Relaxed structures: CaV2O5

In CaV2O5, one Ca atom in 4 was replaced by Na, Sc or Bi. All runs used one cell of 32 atoms, in which the atoms and the lattice relaxed.

Na substituting for Ca in CaV2O5 (P21/m), 1 in 4, spin-polarized, relaxed in r2SCAN:
32
Lattice="-3.5745 0 -4.9037 3.5745 0 -4.9037 0 -11.3002 0" pbc="T T T"
O -0.019 -5.649 -7.529
O -0.001 -9.313 -7.202
O -0.001 -1.987 -7.202
O -1.787 0 -7.142
O 1.787 0 -7.14
V 0.02 -7.37 -6.82
V 0.02 -3.93 -6.82
Ca 0 0 -5.649
O 0.089 -7.111 -5.213
O 0.09 -4.189 -5.214
O -1.787 -9.867 -4.629
O 1.787 -9.869 -4.62
O -1.787 -1.433 -4.629
O 1.787 -1.431 -4.62
Na -1.787 -5.652 -4.193
Ca 1.787 -5.651 -4.157
V -1.787 -9.566 -3.008
V 1.787 -9.563 -3.001
V -1.787 -1.733 -3.008
V 1.787 -1.737 -3.001
O -1.787 -7.649 -2.576
O 1.787 -7.629 -2.565
O 0.019 -5.649 -2.625
O -1.787 -3.652 -2.575
O 1.787 -3.671 -2.563
O 0.001 -9.313 -2.298
O 0.001 -1.987 -2.298
V -0.02 -7.37 -1.916
V -0.02 -3.93 -1.917
Ca 0 0 -0.746
O -0.089 -7.111 -0.309
O -0.09 -4.189 -0.31

Na substituting for Ca in CaV2O5 (P21/m), 1 in 4, spin-polarized, relaxed in PBEsol (doubtful: it relaxed to a cell whose proportions differ from the given one's by over 8%):
32
Lattice="-3.5623 -0.0003 -4.8611 3.5623 -0.0003 -4.8611 0 -11.2734 -0.0005" pbc="T T T"
O -0.016 -5.637 -7.44
O -0.001 -9.288 -7.158
O -0.001 -1.986 -7.157
O -1.781 0 -7.089
O 1.781 0 -7.084
V 0.022 -7.349 -6.765
V 0.022 -3.925 -6.765
Ca -0.001 0 -5.588
O 0.099 -7.092 -5.153
O 0.102 -4.183 -5.154
O -1.781 -9.851 -4.604
O 1.781 -9.852 -4.594
O -1.781 -1.422 -4.604
O 1.781 -1.422 -4.593
Na -1.781 -5.638 -4.19
Ca 1.781 -5.638 -4.126
V -1.781 -9.554 -2.976
V 1.781 -9.549 -2.969
V -1.781 -1.719 -2.976
V 1.781 -1.724 -2.968
O 0.016 -5.637 -2.579
O -1.781 -7.646 -2.547
O 1.781 -7.622 -2.529
O 1.781 -3.651 -2.527
O -1.781 -3.628 -2.549
O 0.001 -9.288 -2.297
O 0.001 -1.985 -2.296
V -0.022 -7.349 -1.904
V -0.022 -3.925 -1.904
Ca 0.001 0 -0.727
O -0.099 -7.091 -0.291
O -0.102 -4.183 -0.292

Sc substituting for Ca in CaV2O5 (P21/m), 1 in 4, spin-polarized, relaxed in r2SCAN:
32
Lattice="-3.5225 0 -4.8528 3.5225 0 -4.8528 0 -11.3521 0.0001" pbc="T T T"
O 0.121 -5.676 -7.546
O -0.019 -9.343 -7.074
O -0.019 -2.009 -7.074
O -1.761 0 -7.116
O 1.761 0 -7.087
V -0.043 -7.405 -6.718
V -0.043 -3.947 -6.717
Ca -0.012 0 -5.59
O -3.28 -7.012 -5.082
O -0.243 -7.012 -5.082
O -3.279 -4.341 -5.082
O -0.244 -4.341 -5.082
O -1.761 -9.908 -4.567
O 1.761 -9.905 -4.623
O -1.761 -1.445 -4.567
O 1.761 -1.447 -4.624
Ca 1.761 -5.676 -4.164
Sc -1.761 -5.675 -4.046
V 1.761 -9.596 -3.003
V 1.761 -1.756 -3.003
V -1.761 -9.591 -2.95
V -1.761 -1.761 -2.95
O 1.761 -7.628 -2.725
O -0.121 -5.676 -2.693
O 1.761 -3.723 -2.725
O -1.761 -7.651 -2.542
O -1.761 -3.701 -2.542
O 0.019 -9.343 -2.221
O 0.019 -2.009 -2.221
V 0.043 -7.405 -1.865
V 0.043 -3.947 -1.865
Ca 0.012 0 -0.737

Sc substituting for Ca in CaV2O5 (P21/m), 1 in 4, spin-polarized, relaxed in PBEsol (doubtful: it relaxed to a cell whose proportions differ from the given one's by over 8%):
32
Lattice="-3.5056 0.0006 -4.8164 3.5056 0.0006 -4.8164 0 -11.3097 0.0014" pbc="T T T"
O 0.135 -5.654 -7.479
O -1.753 0.001 -7.074
O -0.021 -9.298 -7.03
O -0.02 -2.01 -7.032
O 1.753 0 -7.043
V -0.041 -7.372 -6.669
V -0.04 -3.936 -6.67
Ca -0.014 0.001 -5.535
O -3.251 -6.98 -5.033
O -0.255 -6.98 -5.033
O -3.252 -4.327 -5.033
O -0.253 -4.327 -5.033
O 1.753 -9.876 -4.602
O 1.753 -1.433 -4.603
O -1.753 -9.876 -4.542
O -1.753 -1.432 -4.544
Sc -1.753 -5.652 -4.057
Ca 1.753 -5.654 -4.127
V 1.753 -9.566 -2.975
V 1.753 -1.744 -2.976
V -1.753 -9.563 -2.917
V -1.753 -1.747 -2.92
O 1.753 -7.599 -2.701
O -0.135 -5.655 -2.663
O 1.753 -3.71 -2.7
O -1.753 -7.64 -2.496
O -1.753 -3.67 -2.5
O 0.021 -9.299 -2.214
O 0.02 -2.01 -2.215
V 0.041 -7.373 -1.853
V 0.04 -3.936 -1.853
Ca 0.014 0 -0.719

Bi substituting for Ca in CaV2O5 (P21/m), 1 in 4, spin-polarized, relaxed in r2SCAN:
32
Lattice="-3.5977 0.0002 -4.9242 3.5977 0.0002 -4.9242 0 -11.3131 0.0004" pbc="T T T"
O 0.064 -5.656 -7.62
O 0.015 -9.339 -7.235
O 0.015 -1.973 -7.236
O -1.799 0 -7.163
O 1.799 0 -7.185
V 0.02 -7.427 -6.819
V 0.021 -3.885 -6.82
Ca 0.011 0 -5.69
O 0.098 -7.117 -5.172
O 0.102 -4.194 -5.175
O -1.799 -9.892 -4.663
O -1.799 -1.421 -4.664
O 1.799 -9.884 -4.626
O 1.799 -1.429 -4.626
Bi -1.799 -5.661 -4.159
Ca 1.799 -5.658 -4.165
V -1.799 -9.586 -3.046
V 1.799 -9.573 -3.006
V -1.799 -1.727 -3.047
V 1.799 -1.74 -3.006
O -1.799 -7.622 -2.712
O -0.064 -5.656 -2.696
O -1.799 -3.689 -2.713
O 1.799 -7.646 -2.552
O 1.799 -3.668 -2.551
O -0.015 -9.34 -2.311
O -0.015 -1.973 -2.312
V -0.02 -7.428 -1.895
V -0.021 -3.885 -1.896
Ca -0.011 0 -0.766
O -0.102 -4.194 -0.251
O -0.098 -7.117 -0.248

Bi substituting for Ca in CaV2O5 (P21/m), 1 in 4, spin-polarized, relaxed in PBEsol (doubtful: it relaxed to a cell whose proportions differ from the given one's by over 8%):
32
Lattice="-3.5752 0.0001 -4.8963 3.5752 0.0001 -4.8963 0 -11.2686 0.0004" pbc="T T T"
O 0.056 -5.634 -7.572
O 0.014 -9.291 -7.202
O 0.014 -1.978 -7.203
O -1.788 0 -7.124
O 1.788 0 -7.146
V 0.023 -7.39 -6.789
V 0.023 -3.878 -6.789
Ca 0.012 0 -5.636
O 0.09 -7.08 -5.14
O 0.09 -4.187 -5.14
O -1.788 -9.86 -4.64
O 1.788 -9.853 -4.608
O -1.788 -1.409 -4.641
O 1.788 -1.414 -4.608
Bi -1.788 -5.635 -4.199
Ca 1.788 -5.635 -4.14
V -1.788 -9.553 -3.016
V 1.788 -9.544 -2.979
V -1.788 -1.716 -3.016
V 1.788 -1.725 -2.98
O -1.788 -7.593 -2.692
O -0.056 -5.634 -2.676
O -1.788 -3.676 -2.691
O 1.788 -7.624 -2.524
O 1.788 -3.645 -2.524
O -0.014 -9.291 -2.306
O -0.014 -1.978 -2.306
V -0.023 -7.39 -1.892
V -0.023 -3.878 -1.892
Ca -0.012 0 -0.74
O -0.09 -7.08 -0.243
O -0.09 -4.187 -0.244
